Relaxed structures: Ge9Si

Biaxial strain was applied to Ge9Si in the (001) plane. Positive strain is tensile. The atoms and the rest of the lattice relaxed, so that the only stress is the imposed one.

Ge9Si (I-4m2), -2.4% biaxial strain in the (001) plane, relaxed in r2SCAN (VASP):
{"group": "I-4m2", "cell": {"a": 3.903, "c": 28.63}, "sites": [["Ge", "2c", 0, 0.5, 0.25], ["Ge", "4e", 0, 0, 0.1996], ["Ge", "4e", 0, 0, 0.4011], ["Ge", "4f", 0, 0.5, 0.0483], ["Ge", "4f", 0, 0.5, 0.6492], ["Si", "2a", 0, 0, 0]]}

Ge9Si (I-4m2), -2.4% biaxial strain in the (001) plane, relaxed in PBEsol (VASP):
{"group": "I-4m2", "cell": {"a": 3.902, "c": 28.614}, "sites": [["Ge", "2c", 0, 0.5, 0.25], ["Ge", "4e", 0, 0, 0.1996], ["Ge", "4e", 0, 0, 0.4011], ["Ge", "4f", 0, 0.5, 0.0483], ["Ge", "4f", 0, 0.5, 0.6492], ["Si", "2a", 0, 0, 0]]}

Ge9Si (I-4m2), -1.2% biaxial strain in the (001) plane, relaxed in r2SCAN (VASP):
{"group": "I-4m2", "cell": {"a": 3.951, "c": 28.382}, "sites": [["Ge", "2c", 0, 0.5, 0.25], ["Ge", "4e", 0, 0, 0.1996], ["Ge", "4e", 0, 0, 0.4011], ["Ge", "4f", 0, 0.5, 0.0483], ["Ge", "4f", 0, 0.5, 0.6492], ["Si", "2a", 0, 0, 0]]}

Ge9Si (I-4m2), -1.2% biaxial strain in the (001) plane, relaxed in PBEsol (VASP):
{"group": "I-4m2", "cell": {"a": 3.95, "c": 28.36}, "sites": [["Ge", "2c", 0, 0.5, 0.25], ["Ge", "4e", 0, 0, 0.1996], ["Ge", "4e", 0, 0, 0.4012], ["Ge", "4f", 0, 0.5, 0.0482], ["Ge", "4f", 0, 0.5, 0.6492], ["Si", "2a", 0, 0, 0]]}

Ge9Si (I-4m2), +1.2% biaxial strain in the (001) plane, relaxed in r2SCAN (VASP):
{"group": "I-4m2", "cell": {"a": 4.047, "c": 27.917}, "sites": [["Ge", "2c", 0, 0.5, 0.25], ["Ge", "4e", 0, 0, 0.1996], ["Ge", "4e", 0, 0, 0.4012], ["Ge", "4f", 0, 0.5, 0.0482], ["Ge", "4f", 0, 0.5, 0.6492], ["Si", "2a", 0, 0, 0]]}

Ge9Si (I-4m2), +1.2% biaxial strain in the (001) plane, relaxed in PBEsol (VASP):
{"group": "I-4m2", "cell": {"a": 4.046, "c": 27.841}, "sites": [["Ge", "2c", 0, 0.5, 0.25], ["Ge", "4e", 0, 0, 0.1996], ["Ge", "4e", 0, 0, 0.4012], ["Ge", "4f", 0, 0.5, 0.0482], ["Ge", "4f", 0, 0.5, 0.6492], ["Si", "2a", 0, 0, 0]]}

Ge9Si (I-4m2), +2.4% biaxial strain in the (001) plane, relaxed in r2SCAN (VASP):
{"group": "I-4m2", "cell": {"a": 4.095, "c": 27.661}, "sites": [["Ge", "2c", 0, 0.5, 0.25], ["Ge", "4e", 0, 0, 0.1996], ["Ge", "4e", 0, 0, 0.4012], ["Ge", "4f", 0, 0.5, 0.0482], ["Ge", "4f", 0, 0.5, 0.6492], ["Si", "2a", 0, 0, 0]]}

Ge9Si (I-4m2), +2.4% biaxial strain in the (001) plane, relaxed in PBEsol (VASP):
{"group": "I-4m2", "cell": {"a": 4.094, "c": 27.585}, "sites": [["Ge", "2c", 0, 0.5, 0.25], ["Ge", "4e", 0, 0, 0.1996], ["Ge", "4e", 0, 0, 0.4012], ["Ge", "4f", 0, 0.5, 0.0482], ["Ge", "4f", 0, 0.5, 0.6492], ["Si", "2a", 0, 0, 0]]}

Ge9Si (I-4m2), +2.4% biaxial strain in the (001) plane, other dimensions held, relaxed in r2SCAN (VASP):
{"group": "I-4m2", "cell": {"a": 4.095, "c": 28.171}, "sites": [["Ge", "2c", 0, 0.5, 0.25], ["Ge", "4e", 0, 0, 0.1996], ["Ge", "4e", 0, 0, 0.4012], ["Ge", "4f", 0, 0.5, 0.0482], ["Ge", "4f", 0, 0.5, 0.6492], ["Si", "2a", 0, 0, 0]]}

Ge9Si (I-4m2), +2.4% biaxial strain in the (001) plane, other dimensions held, relaxed in PBEsol (VASP):
{"group": "I-4m2", "cell": {"a": 4.094, "c": 28.102}, "sites": [["Ge", "2c", 0, 0.5, 0.25], ["Ge", "4e", 0, 0, 0.1996], ["Ge", "4e", 0, 0, 0.4012], ["Ge", "4f", 0, 0.5, 0.0482], ["Ge", "4f", 0, 0.5, 0.6492], ["Si", "2a", 0, 0, 0]]}
